Relaxed structures: Ge2Sn

Films of Ge2Sn with (11-20) faces were cut to different thicknesses. Hydrogen caps every broken bond. Indices refer to the conventional cell of the ordered crystal (P-3m1). On the cubic axes of the simpler crystal in which Sn and Ge aren't told apart, (11-20) is of the type {110}. The in-plane lattice was held at the bulk's, and all atoms relaxed.

The (11-20) surface of Ge2Sn (P-3m1), 4.2 Å film, hydrogen-capped, relaxed in PBEsol (GPAW):
24
Lattice="10.3607 0 0 0 7.3148 0 0 0 17.9415" pbc="T T F"
H 1.99 2.856 6.469
H 8.371 4.459 6.469
H 8.496 0.392 6.714
H 5.033 1.808 6.728
H 5.328 5.507 6.728
H 1.865 6.923 6.714
Sn 8.963 3.641 7.871
Sn 1.398 3.674 7.871
Ge 5.587 1.158 8.039
Ge 8.027 1.203 7.967
Ge 2.334 6.112 7.967
Ge 4.774 6.156 8.039
Ge 4.774 2.499 9.902
Ge 5.587 4.816 9.902
Ge 2.334 2.455 9.975
Ge 8.027 4.86 9.975
Sn 1.398 0.016 10.071
Sn 8.963 7.299 10.071
H 5.328 1.849 11.213
H 1.865 3.265 11.228
H 8.496 4.05 11.228
H 5.033 5.466 11.213
H 8.371 0.802 11.473
H 1.99 6.513 11.473

The (11-20) surface of Ge2Sn (P-3m1), 6.3 Å film, hydrogen-capped, relaxed in PBEsol (GPAW):
30
Lattice="10.3607 0 0 0 7.3148 0 0 0 20.0531" pbc="T T F"
H 1.981 2.795 6.496
H 8.38 4.52 6.496
H 8.419 0.429 6.647
H 1.941 6.886 6.647
H 4.944 1.809 6.793
H 5.417 5.506 6.793
Ge 7.994 1.225 7.926
Sn 1.403 3.661 7.878
Sn 8.958 3.654 7.878
Ge 2.367 6.09 7.926
Ge 5.555 1.177 8.091
Ge 4.806 6.138 8.091
Sn 1.407 0 10.027
Sn 8.954 0 10.027
Ge 2.304 2.465 10.027
Ge 4.77 2.472 10.027
Ge 5.591 4.843 10.027
Ge 8.056 4.849 10.027
Ge 5.555 1.177 11.962
Ge 4.806 6.138 11.962
Ge 7.994 1.225 12.127
Ge 2.367 6.09 12.127
Sn 1.403 3.661 12.175
Sn 8.958 3.654 12.175
H 4.944 1.809 13.26
H 5.417 5.506 13.26
H 8.419 0.429 13.407
H 1.941 6.886 13.407
H 1.981 2.795 13.557
H 8.38 4.52 13.557

The (11-20) surface of Ge2Sn (P-3m1), 8.4 Å film, hydrogen-capped, relaxed in PBEsol (GPAW):
36
Lattice="10.3607 0 0 0 7.3148 0 0 0 22.1646" pbc="T T F"
H 1.963 2.796 6.469
H 8.397 4.518 6.469
H 8.395 0.432 6.627
H 1.966 6.883 6.627
H 4.903 1.816 6.851
H 5.458 5.498 6.851
Ge 7.986 1.232 7.91
Sn 1.406 3.655 7.865
Sn 8.954 3.659 7.865
Ge 2.375 6.083 7.91
Ge 5.554 1.178 8.128
Ge 4.807 6.137 8.128
Sn 8.954 0.002 10.006
Ge 2.319 2.457 10.014
Ge 8.042 4.858 10.014
Sn 1.406 7.313 10.006
Ge 4.787 2.458 10.085
Ge 5.574 4.857 10.085
Ge 5.574 1.199 12.079
Ge 4.787 6.116 12.079
Ge 8.042 1.201 12.15
Sn 1.406 3.656 12.158
Sn 8.954 3.659 12.158
Ge 2.319 6.114 12.15
Ge 4.807 2.479 14.036
Ge 5.554 4.836 14.036
Sn 8.954 0.002 14.299
Ge 2.375 2.426 14.254
Ge 7.986 4.889 14.254
Sn 1.406 7.313 14.299
H 5.458 1.841 15.313
H 4.903 5.474 15.313
H 1.966 3.226 15.538
H 8.395 4.089 15.538
H 8.397 0.861 15.696
H 1.963 6.454 15.696
